Relaxed structures: Bi2SbTe3

A uniaxial stress strained Bi2SbTe3 along [0001]. Positive strain is tensile. Indices refer to the conventional cell of the ordered crystal (P-3m1). The atoms and the rest of the lattice relaxed, so that the only stress is the imposed one.

Bi2SbTe3 (P-3m1), relaxed in r2SCAN+D3(BJ) (VASP):
{"group": "P-3m1", "cell": {"a": 4.387, "c": 24.491}, "sites": [["Bi", "2c", 0, 0, 0.1293], ["Bi", "2d", "1/3", "2/3", 0.2957], ["Sb", "2d", "1/3", "2/3", 0.5306], ["Te", "2c", 0, 0, 0.3663], ["Te", "2d", "1/3", "2/3", 0.0595], ["Te", "2d", "1/3", "2/3", 0.787]]}

Bi2SbTe3 (P-3m1), relaxed in rev-vdW-DF2 (Quantum ESPRESSO):
{"group": "P-3m1", "cell": {"a": 4.417, "c": 24.177}, "sites": [["Bi", "2c", 0, 0, 0.1272], ["Bi", "2d", "1/3", "2/3", 0.2956], ["Sb", "2d", "1/3", "2/3", 0.5311], ["Te", "2c", 0, 0, 0.3675], ["Te", "2d", "1/3", "2/3", 0.056], ["Te", "2d", "1/3", "2/3", 0.7881]]}

Bi2SbTe3 (P-3m1), relaxed in vdW-DF3-opt1 (Quantum ESPRESSO):
{"group": "P-3m1", "cell": {"a": 4.398, "c": 23.851}, "sites": [["Bi", "2c", 0, 0, 0.1264], ["Bi", "2d", "1/3", "2/3", 0.2961], ["Sb", "2d", "1/3", "2/3", 0.5317], ["Te", "2c", 0, 0, 0.3692], ["Te", "2d", "1/3", "2/3", 0.0539], ["Te", "2d", "1/3", "2/3", 0.7883]]}

Bi2SbTe3 (P-3m1), -1.5% uniaxial strain along [0001], relaxed in r2SCAN+D3(BJ) (VASP):
{"group": "P-3m1", "cell": {"a": 4.402, "c": 24.122}, "sites": [["Bi", "2c", 0, 0, 0.1286], ["Bi", "2d", "1/3", "2/3", 0.2962], ["Sb", "2d", "1/3", "2/3", 0.5308], ["Te", "2c", 0, 0, 0.3674], ["Te", "2d", "1/3", "2/3", 0.0581], ["Te", "2d", "1/3", "2/3", 0.7872]]}

Bi2SbTe3 (P-3m1), -1.5% uniaxial strain along [0001], relaxed in rev-vdW-DF2 (Quantum ESPRESSO):
{"group": "P-3m1", "cell": {"a": 4.436, "c": 23.81}, "sites": [["Bi", "2c", 0, 0, 0.1266], ["Bi", "2d", "1/3", "2/3", 0.2959], ["Sb", "2d", "1/3", "2/3", 0.5314], ["Te", "2c", 0, 0, 0.3683], ["Te", "2d", "1/3", "2/3", 0.0548], ["Te", "2d", "1/3", "2/3", 0.7883]]}

Bi2SbTe3 (P-3m1), -1.5% uniaxial strain along [0001], relaxed in vdW-DF3-opt1 (Quantum ESPRESSO):
{"group": "P-3m1", "cell": {"a": 4.418, "c": 23.494}, "sites": [["Bi", "2c", 0, 0, 0.126], ["Bi", "2d", "1/3", "2/3", 0.2964], ["Sb", "2d", "1/3", "2/3", 0.5319], ["Te", "2c", 0, 0, 0.3699], ["Te", "2d", "1/3", "2/3", 0.053], ["Te", "2d", "1/3", "2/3", 0.7884]]}

Bi2SbTe3 (P-3m1), -3% uniaxial strain along [0001], relaxed in r2SCAN+D3(BJ) (VASP):
{"group": "P-3m1", "cell": {"a": 4.42, "c": 23.755}, "sites": [["Bi", "2c", 0, 0, 0.1278], ["Bi", "2d", "1/3", "2/3", 0.2965], ["Sb", "2d", "1/3", "2/3", 0.5311], ["Te", "2c", 0, 0, 0.3682], ["Te", "2d", "1/3", "2/3", 0.0568], ["Te", "2d", "1/3", "2/3", 0.7874]]}

Bi2SbTe3 (P-3m1), -3% uniaxial strain along [0001], relaxed in rev-vdW-DF2 (Quantum ESPRESSO):
{"group": "P-3m1", "cell": {"a": 4.456, "c": 23.447}, "sites": [["Bi", "2c", 0, 0, 0.1261], ["Bi", "2d", "1/3", "2/3", 0.2963], ["Sb", "2d", "1/3", "2/3", 0.5316], ["Te", "2c", 0, 0, 0.3692], ["Te", "2d", "1/3", "2/3", 0.0539], ["Te", "2d", "1/3", "2/3", 0.7883]]}

Bi2SbTe3 (P-3m1), -3% uniaxial strain along [0001], relaxed in vdW-DF3-opt1 (Quantum ESPRESSO):
{"group": "P-3m1", "cell": {"a": 4.44, "c": 23.136}, "sites": [["Bi", "2c", 0, 0, 0.1256], ["Bi", "2d", "1/3", "2/3", 0.2966], ["Sb", "2d", "1/3", "2/3", 0.532], ["Te", "2c", 0, 0, 0.3705], ["Te", "2d", "1/3", "2/3", 0.0523], ["Te", "2d", "1/3", "2/3", 0.7884]]}

Bi2SbTe3 (P-3m1), -4.5% uniaxial strain along [0001], relaxed in r2SCAN+D3(BJ) (VASP):
{"group": "P-3m1", "cell": {"a": 4.439, "c": 23.387}, "sites": [["Bi", "2c", 0, 0, 0.1272], ["Bi", "2d", "1/3", "2/3", 0.2968], ["Sb", "2d", "1/3", "2/3", 0.5313], ["Te", "2c", 0, 0, 0.369], ["Te", "2d", "1/3", "2/3", 0.0558], ["Te", "2d", "1/3", "2/3", 0.7875]]}

Bi2SbTe3 (P-3m1), -4.5% uniaxial strain along [0001], relaxed in rev-vdW-DF2 (Quantum ESPRESSO):
{"group": "P-3m1", "cell": {"a": 4.478, "c": 23.085}, "sites": [["Bi", "2c", 0, 0, 0.1257], ["Bi", "2d", "1/3", "2/3", 0.2964], ["Sb", "2d", "1/3", "2/3", 0.5318], ["Te", "2c", 0, 0, 0.3696], ["Te", "2d", "1/3", "2/3", 0.0531], ["Te", "2d", "1/3", "2/3", 0.7885]]}

Bi2SbTe3 (P-3m1), -4.5% uniaxial strain along [0001], relaxed in vdW-DF3-opt1 (Quantum ESPRESSO):
{"group": "P-3m1", "cell": {"a": 4.463, "c": 22.778}, "sites": [["Bi", "2c", 0, 0, 0.1253], ["Bi", "2d", "1/3", "2/3", 0.2967], ["Sb", "2d", "1/3", "2/3", 0.5322], ["Te", "2c", 0, 0, 0.3708], ["Te", "2d", "1/3", "2/3", 0.0517], ["Te", "2d", "1/3", "2/3", 0.7886]]}

Bi2SbTe3 (P-3m1), -4.5% uniaxial strain along [0001], other dimensions held, relaxed in r2SCAN+D3(BJ) (VASP):
{"group": "P-3m1", "cell": {"a": 4.387, "c": 23.387}, "sites": [["Bi", "2c", 0, 0, 0.127], ["Bi", "2d", "1/3", "2/3", 0.2972], ["Sb", "2d", "1/3", "2/3", 0.5316], ["Te", "2c", 0, 0, 0.3701], ["Te", "2d", "1/3", "2/3", 0.0547], ["Te", "2d", "1/3", "2/3", 0.7875]]}

Bi2SbTe3 (P-3m1), -4.5% uniaxial strain along [0001], other dimensions held, relaxed in rev-vdW-DF2 (Quantum ESPRESSO):
{"group": "P-3m1", "cell": {"a": 4.418, "c": 23.085}, "sites": [["Bi", "2c", 0, 0, 0.1256], ["Bi", "2d", "1/3", "2/3", 0.2967], ["Sb", "2d", "1/3", "2/3", 0.5321], ["Te", "2c", 0, 0, 0.3708], ["Te", "2d", "1/3", "2/3", 0.0521], ["Te", "2d", "1/3", "2/3", 0.7884]]}

Bi2SbTe3 (P-3m1), -4.5% uniaxial strain along [0001], other dimensions held, relaxed in vdW-DF3-opt1 (Quantum ESPRESSO):
{"group": "P-3m1", "cell": {"a": 4.398, "c": 22.778}, "sites": [["Bi", "2c", 0, 0, 0.1252], ["Bi", "2d", "1/3", "2/3", 0.2971], ["Sb", "2d", "1/3", "2/3", 0.5325], ["Te", "2c", 0, 0, 0.3721], ["Te", "2d", "1/3", "2/3", 0.0507], ["Te", "2d", "1/3", "2/3", 0.7884]]}
